Relaxed structures: Sr2TiMnO6

In Sr2TiMnO6, every Ti atom was replaced by V, Zr or Hf. Each began in the structure of Sr2TiMnO6, and the atoms and the lattice relaxed within its symmetry.

Sr2ZrMnO6 (P4/mmm), spin-polarized, unstable to distortion according to a learned potential, relaxed in PBEsol (VASP):
{"group": "P4/mmm", "cell": {"a": 4.01, "c": 7.836}, "sites": [["Mn", "1a", 0, 0, 0], ["O", "2e", 0, 0.5, 0.5], ["O", "2f", 0, 0.5, 0], ["O", "2g", 0, 0, 0.2334], ["Sr", "2h", 0.5, 0.5, 0.2311], ["Zr", "1b", 0, 0, 0.5]]}

Sr2HfMnO6 (P4/mmm), held on the lattice of Sr2TiMnO6, spin-polarized, relaxed in PBEsol (VASP):
{"group": "P4/mmm", "cell": {"a": 3.852, "c": 7.641}, "sites": [["Hf", "1b", 0, 0, 0.5], ["Mn", "1a", 0, 0, 0], ["O", "2e", 0, 0.5, 0.5], ["O", "2f", 0, 0.5, 0], ["O", "2g", 0, 0, 0.2357], ["Sr", "2h", 0.5, 0.5, 0.2352]]}
